Relaxed structures: ZrTiSn2Se8

One point defect at a time was put into ZrTiSn2Se8: Se vacancy (site 8 of 8); Sn vacancy (site 2 of 2). The perfect cell has 48 atoms. Its lattice was held, and the atoms relaxed.

ZrTiSn2Se8 (P3m1), relaxed in r2SCAN+D3(BJ)-ATM:
{"group": "P3m1", "cell": {"a": 3.759, "c": 24.816}, "sites": [["Se", "1b", "1/3", "2/3", 0.0658], ["Se", "1b", "1/3", "2/3", 0.3185], ["Se", "1b", "1/3", "2/3", 0.5564], ["Se", "1b", "1/3", "2/3", 0.8091], ["Se", "1c", "2/3", "1/3", 0.1912], ["Se", "1c", "2/3", "1/3", 0.4413], ["Se", "1c", "2/3", "1/3", 0.6805], ["Se", "1c", "2/3", "1/3", 0.9372], ["Sn", "1a", 0, 0, 0.0015], ["Sn", "1a", 0, 0, 0.7448], ["Ti", "1a", 0, 0, 0.4988], ["Zr", "1a", 0, 0, 0.2548]]}

A neutral Se vacancy (site 8 of 8) in ZrTiSn2Se8 (P3m1), 48-atom cell, spin-polarized, relaxed in r2SCAN+D3(BJ):
{"group": "P3m1", "cell": {"a": 7.511, "c": 24.631}, "sites": [["Se", "1a", 0, 0, 0.4405], ["Se", "1a", 0, 0, 0.68], ["Se", "1a", 0, 0, 0.9368], ["Se", "1b", "1/3", "2/3", 0.0664], ["Se", "1b", "1/3", "2/3", 0.3208], ["Se", "1b", "1/3", "2/3", 0.5562], ["Se", "1b", "1/3", "2/3", 0.8096], ["Se", "3d", 0.0001, 0.5001, 0.6799], ["Se", "3d", 0.0012, 0.5006, 0.4407], ["Se", "3d", 0.0037, 0.5019, 0.1902], ["Se", "3d", 0.331, 0.1655, 0.3179], ["Se", "3d", 0.3316, 0.1658, 0.0668], ["Se", "3d", 0.3336, 0.1668, 0.8095], ["Se", "3d", 0.3346, 0.1673, 0.5569], ["Se", "3d", 0.5006, 0.0012, 0.9371], ["Sn", "1c", "2/3", "1/3", 0.0023], ["Sn", "1c", "2/3", "1/3", 0.7446], ["Sn", "3d", 0.1666, 0.3332, 0.0015], ["Sn", "3d", 0.1666, 0.3333, 0.7447], ["Ti", "1c", "2/3", "1/3", 0.4938], ["Ti", "3d", 0.1637, 0.3273, 0.5006], ["Zr", "1c", "2/3", "1/3", 0.2543], ["Zr", "3d", 0.1706, 0.3413, 0.256]]}

A neutral Se vacancy (site 8 of 8) in ZrTiSn2Se8 (P3m1), 48-atom cell, spin-polarized, relaxed in rVV10:
{"group": "P3m1", "cell": {"a": 7.652, "c": 24.432}, "sites": [["Se", "1a", 0, 0, 0.4394], ["Se", "1a", 0, 0, 0.6786], ["Se", "1a", 0, 0, 0.9336], ["Se", "1b", "1/3", "2/3", 0.0681], ["Se", "1b", "1/3", "2/3", 0.3216], ["Se", "1b", "1/3", "2/3", 0.5569], ["Se", "1b", "1/3", "2/3", 0.8132], ["Se", "3d", 0.0008, 0.5004, 0.6783], ["Se", "3d", 0.0017, 0.5009, 0.4399], ["Se", "3d", 0.0038, 0.5019, 0.1881], ["Se", "3d", 0.329, 0.1645, 0.0691], ["Se", "3d", 0.3294, 0.1647, 0.3176], ["Se", "3d", 0.3335, 0.1667, 0.8129], ["Se", "3d", 0.335, 0.1675, 0.5583], ["Se", "3d", 0.5007, 0.0014, 0.9343], ["Sn", "1c", "2/3", "1/3", 0.0025], ["Sn", "1c", "2/3", "1/3", 0.7454], ["Sn", "3d", 0.1666, 0.3331, 0.0009], ["Sn", "3d", 0.1667, 0.3333, 0.7458], ["Ti", "1c", "2/3", "1/3", 0.4907], ["Ti", "3d", 0.1613, 0.3226, 0.5021], ["Zr", "1c", "2/3", "1/3", 0.2532], ["Zr", "3d", 0.1721, 0.3443, 0.2552]]}

A neutral Se vacancy (site 8 of 8) in ZrTiSn2Se8 (P3m1), 48-atom cell, spin-polarized, relaxed in r2SCAN+D3(BJ)-ATM:
{"group": "P3m1", "cell": {"a": 7.518, "c": 24.816}, "sites": [["Se", "1a", 0, 0, 0.4408], ["Se", "1a", 0, 0, 0.6803], ["Se", "1a", 0, 0, 0.9374], ["Se", "1b", "1/3", "2/3", 0.066], ["Se", "1b", "1/3", "2/3", 0.3207], ["Se", "1b", "1/3", "2/3", 0.5556], ["Se", "1b", "1/3", "2/3", 0.809], ["Se", "3d", 0.0001, 0.5, 0.6803], ["Se", "3d", 0.0013, 0.5006, 0.441], ["Se", "3d", 0.0038, 0.5019, 0.1909], ["Se", "3d", 0.3311, 0.1655, 0.3176], ["Se", "3d", 0.3317, 0.1659, 0.0664], ["Se", "3d", 0.3336, 0.1668, 0.809], ["Se", "3d", 0.3347, 0.1673, 0.5563], ["Se", "3d", 0.5005, 0.0011, 0.9377], ["Sn", "1c", "2/3", "1/3", 0.0023], ["Sn", "1c", "2/3", "1/3", 0.7445], ["Sn", "3d", 0.1666, 0.3333, 0.0016], ["Sn", "3d", 0.1667, 0.3333, 0.7446], ["Ti", "1c", "2/3", "1/3", 0.4937], ["Ti", "3d", 0.1637, 0.3274, 0.5005], ["Zr", "1c", "2/3", "1/3", 0.2545], ["Zr", "3d", 0.1708, 0.3415, 0.2562]]}

A neutral Sn vacancy (site 2 of 2) in ZrTiSn2Se8 (P3m1), 48-atom cell, spin-polarized, relaxed in r2SCAN+D3(BJ):
{"group": "P3m1", "cell": {"a": 7.511, "c": 24.631}, "sites": [["Se", "1b", "1/3", "2/3", 0.1911], ["Se", "1b", "1/3", "2/3", 0.444], ["Se", "1b", "1/3", "2/3", 0.679], ["Se", "1b", "1/3", "2/3", 0.933], ["Se", "1c", "2/3", "1/3", 0.0632], ["Se", "1c", "2/3", "1/3", 0.3196], ["Se", "1c", "2/3", "1/3", 0.5604], ["Se", "1c", "2/3", "1/3", 0.8095], ["Se", "3d", 0.1625, 0.3249, 0.8061], ["Se", "3d", 0.1657, 0.3315, 0.5598], ["Se", "3d", 0.1667, 0.3334, 0.3196], ["Se", "3d", 0.1669, 0.3339, 0.0633], ["Se", "3d", 0.3251, 0.1626, 0.6822], ["Se", "3d", 0.3327, 0.1663, 0.9336], ["Se", "3d", 0.3333, 0.1666, 0.1911], ["Se", "3d", 0.3354, 0.1677, 0.444], ["Sn", "1a", 0, 0, 0.9985], ["Sn", "3d", 0.0003, 0.5001, 0.7444], ["Sn", "3d", 0.5, 0, 0.9982], ["Ti", "1a", 0, 0, 0.4981], ["Ti", "3d", 0.0042, 0.5021, 0.5032], ["Zr", "1a", 0, 0, 0.2553], ["Zr", "3d", 0, 0.5, 0.2553]]}

A neutral Sn vacancy (site 2 of 2) in ZrTiSn2Se8 (P3m1), 48-atom cell, spin-polarized, relaxed in rVV10 (doubtful):
{"group": "P3m1", "cell": {"a": 7.652, "c": 24.432}, "sites": [["Se", "1b", "1/3", "2/3", 0.189], ["Se", "1b", "1/3", "2/3", 0.4444], ["Se", "1b", "1/3", "2/3", 0.6784], ["Se", "1b", "1/3", "2/3", 0.927], ["Se", "1c", "2/3", "1/3", 0.0637], ["Se", "1c", "2/3", "1/3", 0.3198], ["Se", "1c", "2/3", "1/3", 0.5625], ["Se", "1c", "2/3", "1/3", 0.8141], ["Se", "3d", 0.1637, 0.3274, 0.8132], ["Se", "3d", 0.1669, 0.3337, 0.32], ["Se", "3d", 0.167, 0.334, 0.5611], ["Se", "3d", 0.167, 0.334, 0.0644], ["Se", "3d", 0.3213, 0.1606, 0.6811], ["Se", "3d", 0.3323, 0.1662, 0.9295], ["Se", "3d", 0.3328, 0.1664, 0.4429], ["Se", "3d", 0.333, 0.1665, 0.1891], ["Sn", "1a", 0, 0, 0.9972], ["Sn", "3d", 0.0008, 0.5004, 0.9964], ["Sn", "3d", 0.5001, 0.0002, 0.7463], ["Ti", "1a", 0, 0, 0.5083], ["Ti", "3d", 0.5043, 0.0087, 0.5001], ["Zr", "1a", 0, 0, 0.2546], ["Zr", "3d", 0.5, 0, 0.2543]]}

A neutral Sn vacancy (site 2 of 2) in ZrTiSn2Se8 (P3m1), 48-atom cell, spin-polarized, relaxed in r2SCAN+D3(BJ)-ATM:
{"group": "P3m1", "cell": {"a": 7.518, "c": 24.816}, "sites": [["Se", "1b", "1/3", "2/3", 0.1917], ["Se", "1b", "1/3", "2/3", 0.4444], ["Se", "1b", "1/3", "2/3", 0.6792], ["Se", "1b", "1/3", "2/3", 0.9336], ["Se", "1c", "2/3", "1/3", 0.0627], ["Se", "1c", "2/3", "1/3", 0.3192], ["Se", "1c", "2/3", "1/3", 0.5599], ["Se", "1c", "2/3", "1/3", 0.8089], ["Se", "3d", 0.1629, 0.3258, 0.8056], ["Se", "3d", 0.1657, 0.3314, 0.5595], ["Se", "3d", 0.1667, 0.3334, 0.3192], ["Se", "3d", 0.1669, 0.3338, 0.0628], ["Se", "3d", 0.3259, 0.163, 0.6824], ["Se", "3d", 0.3328, 0.1664, 0.934], ["Se", "3d", 0.3333, 0.1666, 0.1917], ["Se", "3d", 0.3355, 0.1678, 0.4445], ["Sn", "1a", 0, 0, 0.9985], ["Sn", "3d", 0.0003, 0.5001, 0.7442], ["Sn", "3d", 0.5, 0, 0.9982], ["Ti", "1a", 0, 0, 0.4976], ["Ti", "3d", 0.0049, 0.5025, 0.5034], ["Zr", "1a", 0, 0, 0.2554], ["Zr", "3d", 0, 0.5, 0.2554]]}
